Relaxed structures: TiZrPTe2

A uniaxial stress strained a sheet of TiZrPTe2 in its plane, at right angles to a shortest lattice vector. Positive strain is tensile. The atoms and the rest of the lattice relaxed, so that the only stress is the imposed one.

A sheet of TiZrPTe2, relaxed in PBE (VASP):
5
Lattice="3.2414 -1.8714 0 0 3.7428 0 0 0 19.4493" pbc="T T F"
Te 1.08 1.871 6.482
Zr 2.161 0 8.428
P 0 0 9.907
Ti 1.08 1.871 11.182
Te 2.161 0 12.976

A sheet of TiZrPTe2, +1.2% uniaxial strain in its plane, at right angles to a shortest lattice vector, relaxed in PBEsol (GPAW):
5
Lattice="3.2273 -1.8346 0 0 3.6692 0 0 0 19.4493" pbc="T T F"
Te 1.058 1.835 6.513
Zr 2.143 0 8.441
P 0.001 0 9.907
Ti 1.085 1.835 11.168
Te 2.167 0 12.945

A sheet of TiZrPTe2, +1.2% uniaxial strain in its plane, at right angles to a shortest lattice vector, relaxed in PBE (VASP):
5
Lattice="3.2805 -1.8658 0 0 3.7317 0 0 0 19.4493" pbc="T T F"
Te 1.078 1.866 6.494
Zr 2.18 0 8.433
P 0.001 0 9.906
Ti 1.101 1.866 11.177
Te 2.201 0 12.965

A sheet of TiZrPTe2, +2.4% uniaxial strain in its plane, at right angles to a shortest lattice vector, relaxed in PBEsol (GPAW):
5
Lattice="3.2655 -1.829 0 0 3.6581 0 0 0 19.4493" pbc="T T F"
Te 1.056 1.829 6.525
Zr 2.162 0 8.446
P 0.002 0 9.906
Ti 1.106 1.829 11.163
Te 2.206 0 12.934

A sheet of TiZrPTe2, +2.4% uniaxial strain in its plane, at right angles to a shortest lattice vector, relaxed in PBE (VASP):
5
Lattice="3.3194 -1.8604 0 0 3.7208 0 0 0 19.4493" pbc="T T F"
Te 1.077 1.86 6.506
Zr 2.201 0 8.437
P 0.002 0 9.905
Ti 1.12 1.86 11.173
Te 2.239 0 12.954

A sheet of TiZrPTe2, +4.8% uniaxial strain in its plane, at right angles to a shortest lattice vector, relaxed in PBEsol (GPAW):
5
Lattice="3.3421 -1.8172 0 0 3.6344 0 0 0 19.4493" pbc="T T F"
Te 1.053 1.817 6.545
Zr 2.202 0 8.456
P 0.004 0 9.905
Ti 1.144 1.817 11.154
Te 2.281 0 12.915

A sheet of TiZrPTe2, +4.8% uniaxial strain in its plane, at right angles to a shortest lattice vector, relaxed in PBE (VASP):
5
Lattice="3.3972 -1.8494 0 0 3.6988 0 0 0 19.4493" pbc="T T F"
Te 1.078 1.849 6.527
Zr 2.244 0 8.446
P 0.005 0 9.903
Ti 1.156 1.849 11.164
Te 2.311 0 12.934

A sheet of TiZrPTe2, +4.8% uniaxial strain in its plane, at right angles to a shortest lattice vector, other dimensions held, relaxed in PBEsol (GPAW):
5
Lattice="3.3421 -1.8412 0 0 3.6823 0 0 0 19.4493" pbc="T T F"
Te 1.067 1.841 6.564
Zr 2.208 0 8.463
P 0.003 0 9.903
Ti 1.137 1.841 11.147
Te 2.269 0 12.897

A sheet of TiZrPTe2, +4.8% uniaxial strain in its plane, at right angles to a shortest lattice vector, other dimensions held, relaxed in PBE (VASP):
5
Lattice="3.3972 -1.8715 0 0 3.7431 0 0 0 19.4493" pbc="T T F"
Te 1.09 1.872 6.544
Zr 2.249 0 8.453
P 0.004 0 9.902
Ti 1.15 1.872 11.158
Te 2.301 0 12.918
